Relaxed structures: MnSe

One point defect at a time was put into MnSe: Se interstitial; H interstitial. The perfect cell has 28 atoms. Its lattice was held, and the atoms relaxed.

A neutral Se interstitial in MnSe (R-3m), 28-atom cell, spin-polarized, relaxed in PBEsol (VASP):
{"group": "R3", "cell": {"a": 9.928, "c": 18.302}, "sites": [["Mn", "3a", 0, 0, 0.0844], ["Mn", "3a", 0, 0, 0.4884], ["Mn", "9b", 0.0216, 0.2204, 0.6644], ["Mn", "9b", 0.062, 0.507, 0.8174], ["Mn", "9b", 0.1327, 0.7378, 0.991], ["Mn", "9b", 0.1601, 0.6941, 0.5253], ["Se", "3a", 0, 0, 0.2192], ["Se", "3a", 0, 0, 0.7531], ["Se", "3a", 0, 0, 0.9522], ["Se", "9b", 0.033, 0.413, 0.5633], ["Se", "9b", 0.0371, 0.224, 0.405], ["Se", "9b", 0.1226, 0.7354, 0.747], ["Se", "9b", 0.1372, 0.6955, 0.2458]]}

A neutral H interstitial in MnSe (R-3m), 28-atom cell, spin-polarized, relaxed in PBEsol (VASP):
{"group": "R3", "cell": {"a": 9.928, "c": 18.302}, "sites": [["H", "3a", 0, 0, 0.8888], ["Mn", "3a", 0, 0, 0.5021], ["Mn", "3a", 0, 0, 0.9737], ["Mn", "9b", 0.0492, 0.2364, 0.6692], ["Mn", "9b", 0.053, 0.2365, 0.1626], ["Mn", "9b", 0.1333, 0.7069, 0.5013], ["Mn", "9b", 0.1444, 0.7134, 0.0032], ["Se", "3a", 0, 0, 0.25], ["Se", "3a", 0, 0, 0.7527], ["Se", "9b", 0.0511, 0.2394, 0.4188], ["Se", "9b", 0.0513, 0.2548, 0.917], ["Se", "9b", 0.1428, 0.7153, 0.2512], ["Se", "9b", 0.1485, 0.7142, 0.7459]]}
